Relaxed structures: Sr2Pt3AuGe4

In Sr2Pt3AuGe4, one Au atom in 4 was replaced by Ag or In. All runs used one cell of 40 atoms, in which the atoms and the lattice relaxed.

Sr2Pt3AuGe4 (P-4m2), relaxed in r2SCAN:
{"group": "P-4m2", "cell": {"a": 4.473, "c": 10.03}, "sites": [["Au", "1b", 0.5, 0.5, 0], ["Ge", "1c", 0.5, 0.5, 0.5], ["Ge", "1d", 0, 0, 0.5], ["Ge", "2g", 0, 0.5, 0.8685], ["Pt", "1a", 0, 0, 0], ["Pt", "2g", 0, 0.5, 0.6181], ["Sr", "2g", 0, 0.5, 0.254]]}

Sr2Pt3AuGe4 (P-4m2), relaxed in PBEsol:
{"group": "P-4m2", "cell": {"a": 4.43, "c": 10.027}, "sites": [["Au", "1b", 0.5, 0.5, 0], ["Ge", "1c", 0.5, 0.5, 0.5], ["Ge", "1d", 0, 0, 0.5], ["Ge", "2g", 0, 0.5, 0.8677], ["Pt", "1a", 0, 0, 0], ["Pt", "2g", 0, 0.5, 0.6198], ["Sr", "2g", 0, 0.5, 0.2541]]}

Sr2Pt3AuGe4 (P-4m2), relaxed in HSE06:
{"group": "P-4m2", "cell": {"a": 4.47, "c": 10.021}, "sites": [["Au", "1b", 0.5, 0.5, 0], ["Ge", "1c", 0.5, 0.5, 0.5], ["Ge", "1d", 0, 0, 0.5], ["Ge", "2g", 0, 0.5, 0.8689], ["Pt", "1a", 0, 0, 0], ["Pt", "2g", 0, 0.5, 0.6177], ["Sr", "2g", 0, 0.5, 0.2549]]}

Sr2Pt3AuGe4 (P-4m2), relaxed in HISS:
{"group": "P-4m2", "cell": {"a": 4.456, "c": 9.981}, "sites": [["Au", "1b", 0.5, 0.5, 0], ["Ge", "1c", 0.5, 0.5, 0.5], ["Ge", "1d", 0, 0, 0.5], ["Ge", "2g", 0, 0.5, 0.869], ["Pt", "1a", 0, 0, 0], ["Pt", "2g", 0, 0.5, 0.6172], ["Sr", "2g", 0, 0.5, 0.2556]]}

Ag substituting for Au in Sr2Pt3AuGe4 (P-4m2), 1 in 4, relaxed in r2SCAN:
{"group": "I-4m2", "cell": {"a": 8.945, "c": 20.073}, "sites": [["Ag", "2a", 0, 0, 0], ["Au", "2b", 0, 0, 0.5], ["Au", "4f", 0, 0.5, 0.0008], ["Ge", "2c", 0, 0.5, 0.25], ["Ge", "2d", 0, 0.5, 0.75], ["Ge", "4e", 0, 0, 0.2511], ["Ge", "8h", 0.2495, 0.2505, 0.75], ["Ge", "8i", 0, 0.2494, 0.5648], ["Ge", "8i", 0, 0.2534, 0.067], ["Pt", "8g", 0.243, 0.243, 0], ["Pt", "8i", 0, 0.2495, 0.1915], ["Pt", "8i", 0, 0.2508, 0.6904], ["Sr", "8i", 0, 0.249, 0.3733], ["Sr", "8i", 0, 0.2511, 0.8727]]}

Ag substituting for Au in Sr2Pt3AuGe4 (P-4m2), 1 in 4, relaxed in PBEsol:
{"group": "I-4m2", "cell": {"a": 8.856, "c": 20.068}, "sites": [["Ag", "2a", 0, 0, 0], ["Au", "2b", 0, 0, 0.5], ["Au", "4f", 0, 0.5, 0.0009], ["Ge", "2c", 0, 0.5, 0.25], ["Ge", "2d", 0, 0.5, 0.75], ["Ge", "4e", 0, 0, 0.2511], ["Ge", "8h", 0.2494, 0.2506, 0.75], ["Ge", "8i", 0, 0.2495, 0.5652], ["Ge", "8i", 0, 0.2523, 0.0671], ["Pt", "8g", 0.2448, 0.2448, 0], ["Pt", "8i", 0, 0.2495, 0.1907], ["Pt", "8i", 0, 0.2508, 0.6895], ["Sr", "8i", 0, 0.2494, 0.3732], ["Sr", "8i", 0, 0.2508, 0.8727]]}

Ag substituting for Au in Sr2Pt3AuGe4 (P-4m2), 1 in 4, relaxed in HSE06:
{"group": "I-4m2", "cell": {"a": 8.937, "c": 20.067}, "sites": [["Ag", "2a", 0, 0, 0], ["Au", "2b", 0, 0, 0.5], ["Au", "4f", 0, 0.5, 0.0003], ["Ge", "2c", 0, 0.5, 0.25], ["Ge", "2d", 0, 0.5, 0.75], ["Ge", "4e", 0, 0, 0.2511], ["Ge", "8h", 0.2496, 0.2504, 0.75], ["Ge", "8i", 0, 0.2492, 0.5649], ["Ge", "8i", 0, 0.254, 0.0667], ["Pt", "8g", 0.2438, 0.2438, 0], ["Pt", "8i", 0, 0.2495, 0.1916], ["Pt", "8i", 0, 0.2507, 0.6908], ["Sr", "8i", 0, 0.2489, 0.3729], ["Sr", "8i", 0, 0.2509, 0.8723]]}

Ag substituting for Au in Sr2Pt3AuGe4 (P-4m2), 1 in 4, relaxed in HISS:
{"group": "I-4m2", "cell": {"a": 8.913, "c": 19.976}, "sites": [["Ag", "2a", 0, 0, 0], ["Au", "2b", 0, 0, 0.5], ["Au", "4f", 0, 0.5, 0.0001], ["Ge", "2c", 0, 0.5, 0.25], ["Ge", "2d", 0, 0.5, 0.75], ["Ge", "4e", 0, 0, 0.251], ["Ge", "8h", 0.2497, 0.2503, 0.75], ["Ge", "8i", 0, 0.249, 0.5649], ["Ge", "8i", 0, 0.2545, 0.0666], ["Pt", "8g", 0.2435, 0.2435, 0], ["Pt", "8i", 0, 0.2495, 0.1918], ["Pt", "8i", 0, 0.2507, 0.6912], ["Sr", "8i", 0, 0.2488, 0.3725], ["Sr", "8i", 0, 0.2509, 0.872]]}

In substituting for Au in Sr2Pt3AuGe4 (P-4m2), 1 in 4, relaxed in r2SCAN:
{"group": "I-4m2", "cell": {"a": 8.911, "c": 20.338}, "sites": [["Au", "2b", 0, 0, 0.5], ["Au", "4f", 0, 0.5, 0.5003], ["Ge", "2c", 0, 0.5, 0.25], ["Ge", "2d", 0, 0.5, 0.75], ["Ge", "4e", 0, 0, 0.2517], ["Ge", "8h", 0.2489, 0.2511, 0.75], ["Ge", "8i", 0, 0.2507, 0.566], ["Ge", "8i", 0, 0.2577, 0.0702], ["In", "2a", 0, 0, 0], ["Pt", "8g", 0.2494, 0.2494, 0.5], ["Pt", "8i", 0, 0.2495, 0.1928], ["Pt", "8i", 0, 0.251, 0.6899], ["Sr", "8i", 0, 0.249, 0.3729], ["Sr", "8i", 0, 0.2509, 0.8717]]}

In substituting for Au in Sr2Pt3AuGe4 (P-4m2), 1 in 4, relaxed in PBEsol:
{"group": "I-4m2", "cell": {"a": 8.834, "c": 20.29}, "sites": [["Au", "2b", 0, 0, 0.5], ["Au", "4f", 0, 0.5, 0.5005], ["Ge", "2c", 0, 0.5, 0.25], ["Ge", "2d", 0, 0.5, 0.75], ["Ge", "4e", 0, 0, 0.2517], ["Ge", "8h", 0.2488, 0.2512, 0.75], ["Ge", "8i", 0, 0.2505, 0.5663], ["Ge", "8i", 0, 0.2585, 0.0703], ["In", "2a", 0, 0, 0], ["Pt", "8g", 0.2494, 0.2494, 0.5], ["Pt", "8i", 0, 0.2495, 0.1921], ["Pt", "8i", 0, 0.251, 0.6891], ["Sr", "8i", 0, 0.2489, 0.3728], ["Sr", "8i", 0, 0.2505, 0.8718]]}

In substituting for Au in Sr2Pt3AuGe4 (P-4m2), 1 in 4, relaxed in HSE06:
{"group": "I-4m2", "cell": {"a": 8.896, "c": 20.342}, "sites": [["Au", "2b", 0, 0, 0.5], ["Au", "4f", 0, 0.5, 0.5], ["Ge", "2c", 0, 0.5, 0.25], ["Ge", "2d", 0, 0.5, 0.75], ["Ge", "4e", 0, 0, 0.2518], ["Ge", "8h", 0.2488, 0.2512, 0.75], ["Ge", "8i", 0, 0.251, 0.566], ["Ge", "8i", 0, 0.258, 0.0703], ["In", "2a", 0, 0, 0], ["Pt", "8g", 0.2484, 0.2484, 0.5], ["Pt", "8i", 0, 0.2494, 0.1931], ["Pt", "8i", 0, 0.251, 0.69], ["Sr", "8i", 0, 0.2493, 0.3725], ["Sr", "8i", 0, 0.2502, 0.8715]]}

In substituting for Au in Sr2Pt3AuGe4 (P-4m2), 1 in 4, relaxed in HISS:
{"group": "I-4m2", "cell": {"a": 8.871, "c": 20.245}, "sites": [["Au", "2b", 0, 0, 0.5], ["Au", "4f", 0, 0.5, 0.0001], ["Ge", "2c", 0, 0.5, 0.25], ["Ge", "2d", 0, 0.5, 0.75], ["Ge", "4e", 0, 0, 0.2518], ["Ge", "8h", 0.2489, 0.2511, 0.75], ["Ge", "8i", 0, 0.2512, 0.5661], ["Ge", "8i", 0, 0.2575, 0.0702], ["In", "2a", 0, 0, 0], ["Pt", "8g", 0.2476, 0.2476, 0.5], ["Pt", "8i", 0, 0.2494, 0.1933], ["Pt", "8i", 0, 0.251, 0.6903], ["Sr", "8i", 0, 0.2496, 0.3722], ["Sr", "8i", 0, 0.2501, 0.8714]]}
